Relaxed structures: Ta2WCu

In Ta2WCu, every Cu atom was replaced by Ti, Mo or Rh. Each began in the structure of Ta2WCu, and the atoms and the lattice relaxed within its symmetry.

Ta2WCu (Fm-3m), relaxed in LDA (VASP):
{"group": "Fm-3m", "cell": {"a": 6.288}, "sites": [["Cu", "4b", 0, 0, 0.5], ["Ta", "8c", 0.25, 0.25, 0.25], ["W", "4a", 0, 0, 0]]}

Ta2WCu (Fm-3m), relaxed in rMS-RPBEl (VASP):
{"group": "Fm-3m", "cell": {"a": 6.348}, "sites": [["Cu", "4b", 0, 0, 0.5], ["Ta", "8c", 0.25, 0.25, 0.25], ["W", "4a", 0, 0, 0]]}

Ta2WCu (Fm-3m), relaxed in MS2 (VASP):
{"group": "Fm-3m", "cell": {"a": 6.315}, "sites": [["Cu", "4b", 0, 0, 0.5], ["Ta", "8c", 0.25, 0.25, 0.25], ["W", "4a", 0, 0, 0]]}

Ta2WCu (Fm-3m), relaxed in vdW-DF-cx (SIESTA):
{"group": "Fm-3m", "cell": {"a": 6.343}, "sites": [["Cu", "4b", 0, 0, 0.5], ["Ta", "8c", 0.25, 0.25, 0.25], ["W", "4a", 0, 0, 0]]}

Ta2WTi (Fm-3m), relaxed in LDA (VASP):
{"group": "Fm-3m", "cell": {"a": 6.39}, "sites": [["Ta", "8c", 0.25, 0.25, 0.25], ["Ti", "4b", 0, 0, 0.5], ["W", "4a", 0, 0, 0]]}

Ta2WTi (Fm-3m), relaxed in rMS-RPBEl (VASP):
{"group": "Fm-3m", "cell": {"a": 6.472}, "sites": [["Ta", "8c", 0.25, 0.25, 0.25], ["Ti", "4b", 0, 0, 0.5], ["W", "4a", 0, 0, 0]]}

Ta2WTi (Fm-3m), relaxed in MS2 (VASP):
{"group": "Fm-3m", "cell": {"a": 6.441}, "sites": [["Ta", "8c", 0.25, 0.25, 0.25], ["Ti", "4b", 0, 0, 0.5], ["W", "4a", 0, 0, 0]]}

Ta2WTi (Fm-3m), relaxed in vdW-DF-cx (SIESTA):
{"group": "Fm-3m", "cell": {"a": 6.458}, "sites": [["Ta", "8c", 0.25, 0.25, 0.25], ["Ti", "4b", 0, 0, 0.5], ["W", "4a", 0, 0, 0]]}

Ta2WMo (Fm-3m), relaxed in LDA (VASP):
{"group": "Fm-3m", "cell": {"a": 6.368}, "sites": [["Mo", "4b", 0, 0, 0.5], ["Ta", "8c", 0.25, 0.25, 0.25], ["W", "4a", 0, 0, 0]]}

Ta2WMo (Fm-3m), relaxed in rMS-RPBEl (VASP):
{"group": "Fm-3m", "cell": {"a": 6.428}, "sites": [["Mo", "4b", 0, 0, 0.5], ["Ta", "8c", 0.25, 0.25, 0.25], ["W", "4a", 0, 0, 0]]}

Ta2WMo (Fm-3m), relaxed in MS2 (VASP):
{"group": "Fm-3m", "cell": {"a": 6.405}, "sites": [["Mo", "4b", 0, 0, 0.5], ["Ta", "8c", 0.25, 0.25, 0.25], ["W", "4a", 0, 0, 0]]}

Ta2WMo (Fm-3m), relaxed in vdW-DF-cx (SIESTA):
{"group": "Fm-3m", "cell": {"a": 6.425}, "sites": [["Mo", "4b", 0, 0, 0.5], ["Ta", "8c", 0.25, 0.25, 0.25], ["W", "4a", 0, 0, 0]]}

Ta2WRh (Fm-3m), relaxed in PBEsol (our DFT code):
{"group": "Fm-3m", "cell": {"a": 6.358}, "sites": [["Rh", "4b", 0, 0, 0.5], ["Ta", "8c", 0.25, 0.25, 0.25], ["W", "4a", 0, 0, 0]]}

Ta2WRh (Fm-3m), relaxed in LDA (VASP):
{"group": "Fm-3m", "cell": {"a": 6.324}, "sites": [["Rh", "4b", 0, 0, 0.5], ["Ta", "8c", 0.25, 0.25, 0.25], ["W", "4a", 0, 0, 0]]}

Ta2WRh (Fm-3m), relaxed in rMS-RPBEl (VASP):
{"group": "Fm-3m", "cell": {"a": 6.38}, "sites": [["Rh", "4b", 0, 0, 0.5], ["Ta", "8c", 0.25, 0.25, 0.25], ["W", "4a", 0, 0, 0]]}

Ta2WRh (Fm-3m), relaxed in MS2 (VASP):
{"group": "Fm-3m", "cell": {"a": 6.352}, "sites": [["Rh", "4b", 0, 0, 0.5], ["Ta", "8c", 0.25, 0.25, 0.25], ["W", "4a", 0, 0, 0]]}

Ta2WRh (Fm-3m), relaxed in HSE06 (our DFT code):
{"group": "Fm-3m", "cell": {"a": 6.382}, "sites": [["Rh", "4b", 0, 0, 0.5], ["Ta", "8c", 0.25, 0.25, 0.25], ["W", "4a", 0, 0, 0]]}

Ta2WRh (Fm-3m), relaxed in vdW-DF-cx (SIESTA):
{"group": "Fm-3m", "cell": {"a": 6.378}, "sites": [["Rh", "4b", 0, 0, 0.5], ["Ta", "8c", 0.25, 0.25, 0.25], ["W", "4a", 0, 0, 0]]}

Ta2WTi (Fm-3m), held on the lattice of Ta2WCu, relaxed in r2SCAN (our DFT code):
{"group": "Fm-3m", "cell": {"a": 6.361}, "sites": [["Ta", "8c", 0.25, 0.25, 0.25], ["Ti", "4b", 0, 0, 0.5], ["W", "4a", 0, 0, 0]]}

Ta2WTi (Fm-3m), held on the lattice of Ta2WCu, relaxed in PBEsol (our DFT code):
{"group": "Fm-3m", "cell": {"a": 6.327}, "sites": [["Ta", "8c", 0.25, 0.25, 0.25], ["Ti", "4b", 0, 0, 0.5], ["W", "4a", 0, 0, 0]]}

Ta2WTi (Fm-3m), held on the lattice of Ta2WCu, relaxed in LDA (VASP):
{"group": "Fm-3m", "cell": {"a": 6.288}, "sites": [["Ta", "8c", 0.25, 0.25, 0.25], ["Ti", "4b", 0, 0, 0.5], ["W", "4a", 0, 0, 0]]}

Ta2WTi (Fm-3m), held on the lattice of Ta2WCu, relaxed in rMS-RPBEl (VASP):
{"group": "Fm-3m", "cell": {"a": 6.348}, "sites": [["Ta", "8c", 0.25, 0.25, 0.25], ["Ti", "4b", 0, 0, 0.5], ["W", "4a", 0, 0, 0]]}

Ta2WTi (Fm-3m), held on the lattice of Ta2WCu, relaxed in MS2 (VASP):
{"group": "Fm-3m", "cell": {"a": 6.315}, "sites": [["Ta", "8c", 0.25, 0.25, 0.25], ["Ti", "4b", 0, 0, 0.5], ["W", "4a", 0, 0, 0]]}

Ta2WTi (Fm-3m), held on the lattice of Ta2WCu, relaxed in HSE06 (our DFT code):
{"group": "Fm-3m", "cell": {"a": 6.372}, "sites": [["Ta", "8c", 0.25, 0.25, 0.25], ["Ti", "4b", 0, 0, 0.5], ["W", "4a", 0, 0, 0]]}

Ta2WTi (Fm-3m), held on the lattice of Ta2WCu, relaxed in vdW-DF-cx (SIESTA):
{"group": "Fm-3m", "cell": {"a": 6.343}, "sites": [["Ta", "8c", 0.25, 0.25, 0.25], ["Ti", "4b", 0, 0, 0.5], ["W", "4a", 0, 0, 0]]}
